Relaxed structures: Li12Au4SO11

In Li12Au4SO11, every Au atom was replaced by Mn or Bi. Each began in the structure of Li12Au4SO11, and the atoms and the lattice relaxed within its symmetry.

Li12Bi4SO11 (Amm2), held on the lattice of Li12Au4SO11, relaxed in PBEsol:
{"group": "Amm2", "cell": {"a": 3.665, "b": 12.963, "c": 13.092}, "sites": [["Bi", "2a", 0, 0, 0.3817], ["Bi", "2a", 0, 0, 0.6432], ["Bi", "4e", 0.5, 0.1424, 0.9834], ["Li", "2a", 0, 0, 0.1873], ["Li", "2a", 0, 0, 0.844], ["Li", "4d", 0, 0.2241, 0.6345], ["Li", "4d", 0, 0.2363, 0.3388], ["Li", "4e", 0.5, 0.1521, 0.2353], ["Li", "4e", 0.5, 0.1542, 0.5028], ["Li", "4e", 0.5, 0.1606, 0.7563], ["O", "2b", 0.5, 0, 0.8839], ["O", "4d", 0, 0.1134, 0.5155], ["O", "4d", 0, 0.1164, 0.2628], ["O", "4d", 0, 0.1274, 0.7536], ["O", "4e", 0.5, 0.2365, 0.3718], ["O", "4e", 0.5, 0.2462, 0.1172], ["S", "2b", 0.5, 0, 0.1153]]}
